Computed properties of KFeHf2O6 (Amm2)

KFeHf2O6 was built from KLaHf2O6 (Cm; itself made from BaTiO3 by substitution) by replacing La by Fe.

Method
We optimised the atoms and lattice with plane-wave PBEsol in VASP, keeping the symmetry. We then ran local-orbital PBE+U (SIESTA; U = 4.5 eV on Fe 3d) on the result. For comparison we relaxed it with the machine-learned potential MACE-MPA-0.

Computing times, on virtual CPUs of a shared server
Method | k-points | One run
PBEsol (VASP) | 6×6×3 | not given
PBE+U (SIESTA) | 6×6×3 | 2.1 min on 4 CPUs
r2SCAN+rVV10 (VASP) | 6×6×3 | not given
MACE-MPA-0 | n/a | under 1 s on 1 CPU
One run is the wall time to compute the 10-atom cell from scratch, at fixed geometry with those k-points, plus any analysis of its bands, orbitals and charges, which differs between methods.

A machine-learned potential finds that this structure, once disturbed, distorts and gains at least 86 meV per atom. The spins were started parallel, and another order may lie lower.

Structure
data_KFeHf2O6
_symmetry_space_group_name_H-M 'Amm2'
_symmetry_Int_Tables_number 38
_cell_length_a 8.098
_cell_length_b 5.635
_cell_length_c 5.945
_cell_angle_alpha 90
_cell_angle_beta 90
_cell_angle_gamma 90
loop_
_atom_site_label
_atom_site_fract_x
_atom_site_fract_y
_atom_site_fract_z
O1 0.2113 0.2764 0.2953
O2 0 0 0.53
O3 0.5 0 0.5052
K1 0.5 0 0.994
Fe1 0 0 0.8407
Hf1 0.2499 0 0.5033

Fe has 5 O at 1.85 to 2.14 Å.

Properties
Property | Method and value
Band gap (eV) | PBEsol gives 0.44, PBE+U gives 1.52
Formation energy (eV/atom) | PBEsol gives −2.544
Spin moment per atom (μB) | PBEsol gives 0.50, PBE+U gives 0.50
Volume per atom (Å³) | PBEsol gives 13.56, MACE-MPA-0 gives 14.10
Harmonic-mean hole mass (m_e) | PBE+U gives 1.79

In PBEsol the valence edge is mainly O p and Fe d; the conduction edge is mainly Fe d. In Quantum ESPRESSO, PBEsol gives a band gap of 0.58 eV.

Stability
At 0 K, MACE-MPA-0 finds a vibration that is very soft or unstable.